Relaxed structures: Zr4HfO10

In Zr4HfO10, every O atom was replaced by S or Se. Each began in the structure of Zr4HfO10, and the atoms and the lattice relaxed within its symmetry.

Zr4HfS10 (Immm), unstable to distortion according to a learned potential, relaxed in PBEsol:
{"group": "Immm", "cell": {"a": 4.377, "b": 6.178, "c": 21.839}, "sites": [["Hf", "2a", 0, 0, 0], ["S", "4h", 0, 0.253, 0.5], ["S", "8l", 0, 0.2493, 0.0993], ["S", "8l", 0, 0.2499, 0.3001], ["Zr", "4i", 0, 0, 0.2002], ["Zr", "4i", 0, 0, 0.4005]]}

Zr4HfSe10 (Immm), unstable to distortion according to a learned potential, relaxed in PBEsol:
{"group": "Immm", "cell": {"a": 4.602, "b": 6.511, "c": 22.931}, "sites": [["Hf", "2a", 0, 0, 0], ["Se", "4h", 0, 0.2535, 0.5], ["Se", "8l", 0, 0.2491, 0.0994], ["Se", "8l", 0, 0.2502, 0.3003], ["Zr", "4i", 0, 0, 0.2009], ["Zr", "4i", 0, 0, 0.401]]}
